MnPtS2 (P-3m1)

MnPtS2 was built from MnPtTe2 (P-3m1; itself made from MnTe by substitution) by replacing Te by S.

Method
Quantum ESPRESSO relaxed the cell in PBE, with GBRV 1.5 ultrasoft PBE pseudopotentials, cutoffs of 45 Ry for the orbitals and 360 Ry for the density, and Gaussian smearing of 0.1 eV. A copy was also relaxed with the machine-learned potential SevenNet-l3i5 and LDA (VASP).

Computing times, on virtual CPUs of a shared server
Method | k-points | One run
PBE (Quantum ESPRESSO) | 12×12×4 | 2.8 min on 8 CPUs
LDA (VASP) | 12×12×4 | not given
SCAN (VASP) | 12×12×4 | not given
SevenNet-l3i5 | n/a | under 1 s on 1 CPU
One run is the wall time to compute the 8-atom cell from scratch, at fixed geometry with those k-points, plus any analysis of its bands, orbitals and charges, which differs between methods.

A machine-learned potential finds that this structure, once disturbed, distorts and gains at least 142 meV per atom. The density of states is a broadened average over interpolated bands, and can be 20% or more from the value at the Fermi level itself. The formation energy's elemental references include antiferromagnetic fcc Mn and the S8 molecule. Bulk MnPtS2 was computed with one antiparallel order, which can lower its symmetry. At its relaxed geometry under PBE, the parallel order ends about 35 meV per magnetic atom lower, so the moment, gap and stability given are not the ground state's.

Properties
Formation energy (eV/atom): PBE gives −0.219, SevenNet-l3i5 gives −0.235, LDA gives −0.287
Volume per atom (Å³): PBE gives 15.94, SevenNet-l3i5 gives 17.45, LDA gives 14.16
Density of states within 0.4 eV of E_F (states/eV per atom): PBE gives 0.60, LDA gives 0.72

It has no band gap in PBE, and the states at the Fermi level are mainly S p, Pt d and Mn d.

Stability
At 0 K, SevenNet-l3i5 finds it unstable, with imaginary vibration at the zone centre (down to 100i cm⁻¹).

Structure
data_MnPtS2
_symmetry_space_group_name_H-M 'P-3m1'
_symmetry_Int_Tables_number 164
_cell_length_a 3.603
_cell_length_b 3.603
_cell_length_c 5.674
_cell_angle_alpha 90
_cell_angle_beta 90
_cell_angle_gamma 120
loop_
_atom_site_label
_atom_site_fract_x
_atom_site_fract_y
_atom_site_fract_z
Mn1 0 0 0
S1 0.3333 0.6667 0.2404
Pt1 0 0 0.5